Relaxed structures: Hf3TiCN3

Films of Hf3TiCN3 with (110) faces were cut to different thicknesses. Each has the bulk's composition, and bare surfaces. The in-plane lattice was held at the bulk's, and all atoms relaxed.

The (110) surface of Hf3TiCN3 (P4mm), 4.5 Å film, relaxed in PBE (VASP):
16
Lattice="9.0014 0 0 0 4.5146 0 0 0 15.2574" pbc="T T F"
N 0.021 0 6.448
C 6.789 2.257 6.445
N 4.459 0 6.507
Hf 6.845 0 6.545
Hf 2.167 0 6.559
N 2.223 2.257 6.565
Hf 4.547 2.257 6.573
Ti 8.954 2.257 6.681
Ti 8.954 0 8.576
N 2.223 0 8.692
Hf 4.547 0 8.685
Hf 2.167 2.257 8.698
Hf 6.845 2.257 8.713
C 6.789 0 8.812
N 0.021 2.257 8.809
N 4.459 2.257 8.751

The (110) surface of Hf3TiCN3 (P4mm), 6.8 Å film, relaxed in PBE (VASP):
24
Lattice="9.0014 0 0 0 4.5146 0 0 0 17.5148" pbc="T T F"
N 4.437 0 6.449
C 6.8 2.257 6.394
N 0.025 0 6.514
N 2.218 2.257 6.469
Hf 2.176 0 6.633
Hf 6.845 0 6.563
Hf 4.54 2.257 6.596
Ti 8.96 2.257 6.728
N 2.23 0 8.757
Hf 4.579 0 8.757
C 6.796 0 8.757
Ti 8.937 0 8.757
N 0.006 2.257 8.757
Hf 2.178 2.257 8.757
N 4.477 2.257 8.757
Hf 6.81 2.257 8.757
Ti 8.96 2.257 10.787
Hf 2.176 0 10.882
Hf 4.54 2.257 10.919
N 0.025 0 11.001
Hf 6.845 0 10.952
N 2.218 2.257 11.045
N 4.437 0 11.065
C 6.8 2.257 11.12

The (110) surface of Hf3TiCN3 (P4mm), 9.0 Å film, relaxed in PBE (VASP):
32
Lattice="9.0014 0 0 0 4.5146 0 0 0 19.7722" pbc="T T F"
C 6.806 2.257 6.397
N 4.452 0 6.492
N 2.207 2.257 6.503
N 0.023 0 6.585
Hf 2.163 0 6.625
Hf 6.85 0 6.554
Hf 4.543 2.257 6.578
Ti 8.965 2.257 6.757
N 2.215 0 8.696
C 6.794 0 8.701
N 4.487 2.257 8.682
Hf 4.54 0 8.803
N 0.008 2.257 8.753
Hf 2.201 2.257 8.814
Hf 6.802 2.257 8.785
Ti 8.957 0 8.859
Ti 8.957 2.257 10.913
N 0.008 0 11.019
Hf 2.201 0 10.958
Hf 6.802 0 10.987
Hf 4.54 2.257 10.969
N 4.487 0 11.09
N 2.215 2.257 11.076
C 6.794 2.257 11.071
Ti 8.965 0 13.016
Hf 2.163 2.257 13.147
Hf 4.543 0 13.194
N 0.023 2.257 13.187
Hf 6.85 2.257 13.218
N 2.207 0 13.269
N 4.452 2.257 13.28
C 6.806 0 13.375

The (110) surface of Hf3TiCN3 (P4mm), 11.3 Å film, relaxed in PBE (VASP):
40
Lattice="9.0014 0 0 0 4.5146 0 0 0 22.0295" pbc="T T F"
C 6.795 2.257 6.392
N 0.028 0 6.528
N 4.439 0 6.463
Hf 6.849 0 6.532
N 2.218 2.257 6.497
Hf 2.175 0 6.629
Hf 4.525 2.257 6.58
Ti 8.977 2.257 6.724
C 6.793 0 8.719
N 4.47 2.257 8.742
Hf 6.835 2.257 8.749
N 2.232 0 8.757
Hf 4.571 0 8.751
Ti 8.938 0 8.75
N 0.012 2.257 8.818
Hf 2.16 2.257 8.782
N 0.021 0 11.015
Hf 2.158 0 11.015
N 4.447 0 11.015
Hf 6.841 0 11.015
N 2.239 2.257 11.015
Hf 4.565 2.257 11.015
C 6.792 2.257 11.015
Ti 8.934 2.257 11.015
N 0.012 2.257 13.212
Hf 2.16 2.257 13.248
N 2.232 0 13.273
Hf 4.571 0 13.279
C 6.793 0 13.31
Ti 8.938 0 13.279
N 4.47 2.257 13.288
Hf 6.835 2.257 13.281
Ti 8.977 2.257 15.305
Hf 2.175 0 15.401
Hf 4.525 2.257 15.449
N 0.028 0 15.502
Hf 6.849 0 15.498
N 2.218 2.257 15.532
N 4.439 0 15.567
C 6.795 2.257 15.638
